Relaxed structures from a DFT study of interstitial As in PbTiO3 (P4mm)

They can include metastable forms and reference structures, such as a clean host or a free molecule. Learned potentials proposed many of the starting structures, and made any amorphous part.

A periodic cell (AsO36Pb12Ti12, charge +5), relaxed in DD-RSH-CAM:
61
Lattice="7.6846 -3.8423 4.4826 3.8423 7.6846 -4.4826 -3.8423 7.6846 4.4826" pbc="T T T"
O 3.834 5.963 -2.545
Ti 5.915 5.632 -2.314
As 3.838 7.677 -2.127
O 1.872 1.877 -0.636
O 1.784 5.639 -0.569
O 5.884 5.614 -0.601
O 1.794 9.727 -0.556
Pb 7.627 3.809 0.042
Pb -0.042 3.904 0.057
Pb 3.864 3.864 0.068
Pb -0.014 7.673 0.097
Pb 7.665 7.731 0.071
Pb 3.891 11.502 0.062
Pb 3.849 7.675 0.514
O 5.802 0.025 1.625
O 3.83 5.794 1.607
O 1.975 7.686 1.611
O 5.718 7.658 1.606
O 3.837 9.571 1.585
O 3.838 1.85 1.718
O 7.686 1.967 1.693
O 5.716 3.818 1.684
O 7.686 5.715 1.713
O -0.002 5.798 1.716
O -0.004 9.571 1.689
O 1.896 11.534 1.682
O 1.887 3.838 1.76
O 1.708 -0.004 1.928
O -0.003 1.711 1.949
O 9.806 3.843 1.941
Ti 1.856 5.738 2.135
Ti 5.793 5.682 2.126
Ti 1.856 9.64 2.093
Ti 5.802 9.641 2.09
Ti 9.457 1.781 2.203
Ti 5.765 1.907 2.15
Ti 2.07 2.051 2.22
Ti 9.465 5.903 2.218
O 5.831 -1.925 3.817
O 1.913 5.831 3.847
O 5.789 5.766 3.835
O 1.927 9.617 3.808
O 5.806 9.646 3.797
O 5.808 1.858 3.864
O 2.029 1.988 3.932
O -1.962 5.809 3.876
Pb 0.088 7.704 4.506
Pb 7.651 7.66 4.508
Pb 3.887 3.875 4.565
Pb 3.817 7.659 4.551
O 5.808 -0.006 6.213
O 3.854 1.904 6.204
O 5.692 3.841 6.236
O 1.95 3.863 6.198
O 3.858 5.75 6.187
O 0.005 5.826 6.162
O 5.809 7.694 6.176
Ti 5.791 1.921 6.649
Ti 1.927 5.826 6.587
Ti 5.8 5.781 6.615
Pb 3.867 3.928 8.2

A periodic cell (AsO36Pb12Ti12, charge +4, net moment 1 μB), relaxed in DD-RSH-CAM:
61
Lattice="7.6846 -3.8423 4.4826 3.8423 7.6846 -4.4826 -3.8423 7.6846 4.4826" pbc="T T T"
O 3.842 5.764 -2.892
Ti 5.803 5.798 -2.431
Pb 3.759 3.821 -1.234
O 1.988 1.99 -0.804
O 1.988 5.714 -0.772
O 5.686 5.693 -0.724
O 1.948 9.495 -0.581
Pb 11.466 3.841 0.036
Pb 7.65 3.88 0.031
Pb -0.054 3.774 0.086
Pb 3.851 7.623 0.098
Pb 0.004 7.655 0.11
Pb 3.817 11.506 0.128
Pb 7.691 7.645 0.177
As 3.824 3.818 1.44
O 9.611 3.876 1.601
O 0.004 9.586 1.624
O 1.866 11.515 1.631
O 1.962 0.03 1.684
O 5.697 0.021 1.701
O 0.004 1.939 1.746
O 7.625 1.98 1.685
O 0.004 5.662 1.742
O 1.938 7.614 1.726
O 3.832 9.586 1.694
O 7.632 5.671 1.793
O 5.674 7.621 1.835
O 3.822 2.078 1.882
O 2.084 3.811 1.898
O 5.556 3.82 1.896
O 3.818 5.551 1.902
Ti 9.557 1.996 2.005
Ti 1.957 9.556 2.059
Ti 9.597 5.729 2.191
Ti 5.708 9.597 2.174
Ti 1.785 1.784 2.272
Ti 5.85 1.781 2.251
Ti 1.778 5.835 2.277
Ti 5.849 5.838 2.323
O 5.745 -1.914 3.82
O 1.835 9.666 3.765
O -1.912 5.773 3.857
O 5.712 9.675 3.895
O 1.802 1.742 3.977
O 5.856 1.727 3.961
O 5.814 5.781 4.034
O 1.784 5.866 3.98
Pb 7.713 7.734 4.418
Pb -0.041 7.712 4.512
Pb 3.812 7.679 4.579
Pb 3.78 3.759 4.752
O 5.742 3.774 6.132
O -0.018 5.736 6.148
O 3.795 5.757 6.109
O 5.776 7.708 6.085
O 5.712 -0.065 6.211
O 3.8 1.862 6.207
O 1.9 3.816 6.185
Ti 5.702 5.695 6.447
Ti 5.744 1.861 6.627
Ti 1.869 5.752 6.583

A periodic cell (AsO36Pb12Ti12, charge +3), relaxed in DD-RSH-CAM:
61
Lattice="7.6846 -3.8423 4.4826 3.8423 7.6846 -4.4826 -3.8423 7.6846 4.4826" pbc="T T T"
Pb 3.895 7.575 -4.345
O 3.855 5.547 -2.487
Ti 1.843 5.806 -2.145
Ti 5.864 5.799 -2.094
O 1.865 9.687 -0.759
O 1.834 1.668 -0.442
O 5.834 5.765 -0.389
O 1.812 5.874 -0.446
Pb 0.019 3.816 0.122
Pb 7.764 3.773 0.12
Pb 0.01 7.745 0.055
Pb 3.835 7.695 0.106
Pb 3.835 11.546 0.059
Pb 3.818 3.746 0.293
O 7.739 5.699 1.548
O 5.751 7.708 1.524
As 0.023 11.464 1.454
O 5.789 3.754 1.649
O 3.829 5.73 1.639
O 0.028 1.863 1.681
O 9.66 3.743 1.745
O 1.921 3.801 1.721
O 0.027 5.749 1.657
O 1.911 7.705 1.737
O 3.801 9.674 1.693
O 5.762 -0.093 1.766
O 3.84 1.84 1.759
O 7.751 1.788 1.766
O 1.872 -0.093 1.87
Ti 5.758 5.699 1.928
Ti 9.671 5.708 2.019
O 0.027 9.702 2.008
Ti 5.749 9.658 1.967
O -1.725 11.461 2.033
O 1.755 11.478 2.042
Ti 5.8 1.853 2.145
Ti 1.909 5.751 2.108
Ti 1.891 1.895 2.177
Ti -2 9.452 2.338
Ti 2.037 9.458 2.334
Pb 7.661 7.675 3.271
O 5.894 5.824 3.643
O -1.951 5.689 3.716
O 5.862 9.552 3.672
O 1.926 5.775 3.829
O 5.85 -2.091 3.914
O 5.841 1.947 3.856
O 1.86 1.992 3.895
O 2.087 9.356 4.043
Pb 3.905 0.04 4.442
Pb 3.839 3.841 4.519
Pb 3.854 7.594 4.621
Pb 0.037 7.604 4.705
O 5.809 -0.019 6.023
O 3.879 1.962 5.981
O 1.949 3.868 6.057
O 5.848 3.87 6.154
O -0.023 5.654 6.315
O 3.896 5.749 6.26
Ti 5.844 1.946 6.489
Ti 1.958 5.697 6.69

A periodic cell (AsO36Pb12Ti12, charge +2, net moment 1 μB), relaxed in DD-RSH-CAM:
61
Lattice="7.6846 -3.8423 4.4826 3.8423 7.6846 -4.4826 -3.8423 7.6846 4.4826" pbc="T T T"
As 3.856 7.675 -2.765
O 3.85 5.721 -2.547
Ti 5.866 5.646 -2.208
O 1.873 1.884 -0.719
O 1.822 5.619 -0.503
O 5.882 5.623 -0.502
O 1.818 9.71 -0.505
Pb 0.011 7.688 0.132
Pb 7.692 7.677 0.127
Pb 3.841 11.525 0.116
Pb -0.002 11.598 0.122
Pb 0.018 3.788 0.161
Pb 3.882 3.846 0.194
Pb 7.708 3.817 0.177
Pb 3.816 7.648 0.29
O 5.74 0.025 1.636
O 7.682 1.887 1.731
O 0.006 5.735 1.701
O 7.695 5.758 1.736
O 1.896 7.68 1.729
O 5.775 7.664 1.671
O 0.008 9.638 1.684
O 3.825 9.6 1.667
O 1.938 11.537 1.727
O 3.841 1.925 1.769
O 1.922 3.834 1.796
O 5.783 3.825 1.751
O 3.839 5.744 1.757
O 1.947 0.004 1.923
O 0.005 1.941 1.916
O 9.561 3.823 1.923
Ti 5.75 9.593 2.016
Ti 1.899 9.615 2.15
Ti 5.776 1.909 2.189
Ti 5.777 5.748 2.176
Ti 1.889 5.77 2.19
Ti 9.504 1.818 2.278
Ti 2.016 2.016 2.305
Ti 9.502 5.853 2.279
O 5.836 -1.97 3.741
O 5.856 9.689 3.732
O -1.99 5.855 3.774
O 5.811 1.855 3.898
O 1.874 5.823 3.903
O 5.814 5.809 3.886
O 1.907 9.63 3.861
O 1.983 1.969 4.009
Pb 3.873 3.873 4.518
Pb -0.047 7.724 4.611
Pb 3.805 7.694 4.572
O 3.86 1.922 6.079
O 1.913 3.863 6.065
O 5.786 3.855 6.085
O 3.845 5.799 6.052
O 5.752 -0.017 6.204
O -0.018 5.775 6.164
O 5.761 7.708 6.152
Ti 5.799 1.91 6.545
Ti 1.901 5.815 6.511
Ti 5.811 5.804 6.531
Pb 3.818 3.868 7.99

A periodic cell (AsO36Pb12Ti12, charge +1), relaxed in DD-RSH-CAM:
61
Lattice="7.6846 -3.8423 4.4826 3.8423 7.6846 -4.4826 -3.8423 7.6846 4.4826" pbc="T T T"
O 3.847 5.648 -2.646
As 3.852 7.685 -2.619
Ti 5.855 5.66 -2.253
O 1.892 1.903 -0.721
O 1.864 5.67 -0.566
O 1.872 9.655 -0.56
O 5.828 5.689 -0.547
Pb 0.015 3.803 0.144
Pb 0.027 7.681 0.139
Pb 7.669 7.684 0.136
Pb 3.847 11.502 0.132
Pb 0.01 11.586 0.126
Pb 7.704 3.828 0.169
Pb 3.878 3.87 0.192
Pb 3.821 7.647 0.326
O 5.725 0.011 1.65
O 7.669 1.866 1.697
O 3.849 1.959 1.743
O 5.804 3.836 1.743
O 0.001 5.717 1.696
O 7.687 5.771 1.715
O 5.812 7.675 1.742
O 3.831 9.627 1.739
O 0.011 9.65 1.682
O 1.942 11.524 1.721
O 2.039 0.013 1.828
O 0.004 2.04 1.801
O 1.933 3.849 1.757
O 9.48 3.82 1.814
O 3.844 5.705 1.838
O 1.847 7.677 1.797
Ti 5.756 9.598 2.078
Ti 9.517 1.83 2.214
Ti 5.771 1.915 2.171
Ti 2.001 2.012 2.248
Ti 1.893 5.767 2.217
Ti 5.774 5.755 2.208
Ti 9.514 5.848 2.224
Ti 1.904 9.609 2.186
O 5.83 -1.967 3.76
O -1.974 5.841 3.787
O 5.864 9.694 3.791
O 5.799 1.877 3.879
O 1.854 5.782 3.927
O 5.833 5.783 3.916
O 1.884 9.644 3.895
O 1.943 1.945 3.954
Pb 3.863 3.851 4.566
Pb -0.049 7.718 4.618
Pb 3.8 7.68 4.586
O 3.841 5.803 6.04
O 3.853 1.922 6.078
O 1.91 3.846 6.074
O 5.811 3.85 6.074
O 5.743 7.692 6.124
O 5.729 -0.001 6.182
O -0.006 5.743 6.164
Ti 1.91 5.79 6.526
Ti 5.806 5.79 6.525
Ti 5.789 1.919 6.556
Pb 3.838 3.875 8.173

A periodic cell (AsO36Pb12Ti12, net moment 1 μB), relaxed in DD-RSH-CAM:
61
Lattice="7.6846 -3.8423 4.4826 3.8423 7.6846 -4.4826 -3.8423 7.6846 4.4826" pbc="T T T"
Pb 3.82 7.643 -4.444
O 3.836 5.751 -2.852
Ti 5.757 5.851 -2.42
O 1.914 5.932 -0.76
O 5.769 5.952 -0.705
O 2.012 9.475 -0.634
O 1.929 1.937 -0.529
As 5.755 9.167 -0.455
Pb 3.947 3.956 0.006
Pb 7.673 3.833 0.126
Pb 3.574 7.522 0.173
Pb 7.904 7.472 0.174
Pb -0.056 7.685 0.211
Pb 0.007 11.489 0.202
Pb 3.788 11.536 0.256
O 1.919 4.001 1.143
O 1.922 -0.054 1.393
O -0.003 1.945 1.518
O 3.844 1.957 1.502
O 7.665 1.924 1.641
Ti 1.92 2.059 1.634
O 5.767 3.864 1.64
O 9.631 3.86 1.589
O 5.752 -0.017 1.67
O -0.023 5.709 1.703
O 3.836 5.722 1.746
O 7.711 5.72 1.735
O 1.865 7.626 1.75
O -0.013 9.578 1.753
O 1.884 11.498 1.78
O 5.782 7.627 1.939
O 3.802 9.55 1.917
Ti 5.719 1.938 2.047
Ti 9.592 1.942 2.012
Ti 9.66 5.721 2.137
Ti 1.891 5.707 2.16
Ti 5.766 5.762 2.23
Ti -1.901 9.603 2.224
Ti 1.948 9.611 2.249
Ti -1.936 5.711 2.261
Ti 5.768 9.524 2.284
O 1.955 3.051 3.244
O 5.682 1.935 3.765
O 5.707 -1.892 3.859
O 1.91 5.702 3.877
O 5.769 5.655 3.946
O -1.859 5.627 3.966
O 1.924 9.587 3.958
O 5.745 9.567 4.03
Pb 7.629 0.138 4.475
Pb 0.058 7.622 4.552
Pb 3.833 7.661 4.645
Pb 3.917 3.862 4.745
O 5.782 -0.028 6.215
O 0.014 5.756 6.168
O 3.86 5.751 6.249
O 5.761 7.656 6.218
O 1.912 3.814 6.286
O 5.797 3.822 6.322
O 3.875 1.903 6.418
Ti 1.918 5.726 6.625

A periodic cell (AsO36Pb12Ti12, charge -1), relaxed in DD-RSH-CAM:
61
Lattice="7.6846 -3.8423 4.4826 3.8423 7.6846 -4.4826 -3.8423 7.6846 4.4826" pbc="T T T"
Pb 3.823 7.655 -4.437
O 3.835 5.738 -2.835
Ti 5.766 5.843 -2.431
O 1.822 5.9 -0.79
O 5.786 5.959 -0.715
O 2.034 9.461 -0.647
O 1.91 1.93 -0.533
Pb 3.925 3.996 -0.008
Pb 7.679 3.868 0.116
Pb 3.623 7.599 0.128
Pb 7.876 7.558 0.104
Pb -0.04 7.671 0.239
Pb 0.004 11.478 0.225
Pb 3.795 11.464 0.251
O 1.911 4.019 1.077
O 1.924 -0.048 1.447
O -0.007 1.952 1.495
O 3.839 1.982 1.482
O 7.655 1.922 1.595
O 5.776 3.879 1.616
O 9.637 3.852 1.575
O 5.746 -0.019 1.671
Ti 1.912 2.097 1.651
O -0.022 5.709 1.714
O 3.836 5.688 1.799
O 7.72 5.703 1.755
O 1.839 7.622 1.791
O -0.022 9.57 1.767
O 1.887 11.468 1.797
O 5.791 7.632 1.856
Ti 5.714 1.949 1.998
Ti 9.571 1.937 2
O 3.779 9.516 1.981
Ti 9.642 5.735 2.121
Ti 1.915 5.72 2.18
Ti 5.775 5.76 2.214
Ti -1.922 5.689 2.314
Ti 5.781 9.519 2.278
Ti 1.941 9.589 2.29
O 1.936 3.166 3.182
O 5.663 1.954 3.722
O 5.76 -1.954 3.847
O 5.784 5.665 3.928
O 1.907 5.755 3.896
O -1.826 5.626 4.028
O 5.759 9.537 4.025
O 1.901 9.58 4.005
As 1.923 1.608 4.061
Pb 7.618 0.15 4.465
Pb 0.051 7.606 4.569
Pb 3.824 7.631 4.63
Pb 3.921 3.769 4.71
O 0.021 5.743 6.184
O 3.861 5.737 6.232
O 5.754 7.638 6.204
O 5.802 -0.022 6.277
O 1.915 3.792 6.301
O 5.796 3.806 6.328
O 3.907 1.888 6.484
Ti 1.928 5.7 6.621
Ti 5.764 5.741 6.702

A periodic cell (AsO36Pb12Ti12, charge +4, atomic moments summing to 0.9 μB), relaxed in r2SCAN:
61
Lattice="7.6846 -3.8423 4.4826 3.8423 7.6846 -4.4826 -3.8423 7.6846 4.4826" pbc="T T T"
As 3.825 7.663 -3.093
O 3.82 5.902 -2.609
Ti 5.842 5.627 -2.233
O 1.844 1.858 -0.674
O 1.823 5.601 -0.459
O 5.839 5.587 -0.477
O 1.799 9.69 -0.455
Pb 7.671 3.765 0.04
Pb 0 3.746 0.061
Pb 3.851 3.791 0.124
Pb 7.695 7.639 0.07
Pb -0.023 7.662 0.085
Pb 3.8 11.53 0.053
Pb 3.785 7.598 0.224
O 5.774 0.035 1.603
O 3.794 9.606 1.636
O 7.688 1.948 1.744
O 5.704 3.777 1.748
O -0.01 5.748 1.701
O 3.805 5.699 1.732
O 7.687 5.651 1.737
O 5.743 7.616 1.661
O 1.908 7.661 1.709
O -0.017 9.567 1.682
O 1.844 11.544 1.701
O 3.794 1.822 1.787
O 1.828 3.782 1.832
O 1.731 -0.023 1.885
O -0.026 1.731 1.891
O 9.75 3.811 1.892
Ti 5.699 9.538 1.962
Ti 5.746 5.7 2.143
Ti 1.871 9.593 2.101
Ti 5.754 1.887 2.189
Ti 1.874 5.753 2.163
Ti 9.476 1.791 2.274
Ti 2 1.989 2.318
Ti 9.466 5.827 2.281
O 5.821 9.671 3.735
O 5.818 -1.963 3.759
O -2.003 5.819 3.812
O 5.788 1.814 3.949
O 1.877 5.824 3.935
O 5.777 5.773 3.906
O 1.909 9.62 3.871
O 1.96 1.926 4.071
Pb 3.866 3.895 4.373
Pb -0.061 7.72 4.469
Pb 3.784 7.697 4.472
Pb 7.632 7.75 4.469
O 3.843 1.896 6.114
O 5.706 3.83 6.114
O 1.926 3.865 6.087
O 3.841 5.768 6.08
O 5.784 -0.071 6.209
O -0.06 5.828 6.163
O 5.809 7.713 6.161
Ti 5.802 1.871 6.533
Ti 1.869 5.843 6.48
Ti 5.804 5.8 6.529
Pb 3.763 3.827 7.707

A periodic cell (AsO36Pb12Ti12, charge +4, atomic moments summing to 0.9 μB), relaxed in r2SCAN:
61
Lattice="7.6846 -3.8423 4.4826 3.8423 7.6846 -4.4826 -3.8423 7.6846 4.4826" pbc="T T T"
O 3.816 5.571 -2.592
Ti 5.842 5.831 -2.165
O 1.84 9.662 -0.67
O 1.823 1.758 -0.458
O 1.799 5.848 -0.455
O 5.803 5.768 -0.412
Pb 3.782 11.561 -0.014
Pb -0.023 3.821 0.086
Pb 7.696 3.798 0.069
Pb 3.802 7.689 0.052
Pb -0.001 15.274 0.061
Pb 3.784 3.755 0.225
As -0.019 11.503 1.391
O 7.686 5.74 1.632
O 3.794 5.764 1.635
O 5.769 7.708 1.604
O 5.704 -0.065 1.747
O 7.687 1.809 1.737
O -0.01 1.906 1.702
O 3.805 1.857 1.733
O 1.907 3.818 1.711
O 5.743 3.774 1.661
O 9.626 3.772 1.727
O -0.017 5.726 1.682
O 1.844 7.702 1.7
O 3.782 9.671 1.679
O 1.827 -0.061 1.832
O -0.022 9.743 1.874
O 1.73 11.503 1.886
Ti 5.699 5.696 1.961
Ti 5.712 9.686 1.997
Ti 5.746 1.858 2.142
Ti 9.644 5.714 2.051
Ti 1.871 5.752 2.101
Ti 1.873 1.911 2.164
Ti 2 9.47 2.25
Ti 9.466 1.984 2.281
Pb 7.604 7.67 3.226
O 5.82 5.829 3.735
O -1.998 5.701 3.809
O 5.817 9.563 3.759
O 5.788 -2.029 3.949
O 5.777 1.931 3.905
O 1.877 1.982 3.935
O 1.91 5.779 3.871
O 1.997 9.429 4.006
Pb 3.868 0.052 4.373
Pb 3.785 3.855 4.471
Pb 7.633 3.908 4.468
Pb 3.83 7.608 4.523
Pb 0.009 7.633 4.607
O 5.707 -0.012 6.114
O 3.841 1.925 6.08
O 1.931 3.877 6.085
O 5.809 3.871 6.16
O 3.846 5.79 6.226
O -0.049 5.663 6.269
O 5.907 7.652 6.375
Ti 5.804 1.958 6.529
Ti 1.912 5.73 6.671
Ti 5.633 5.633 6.758
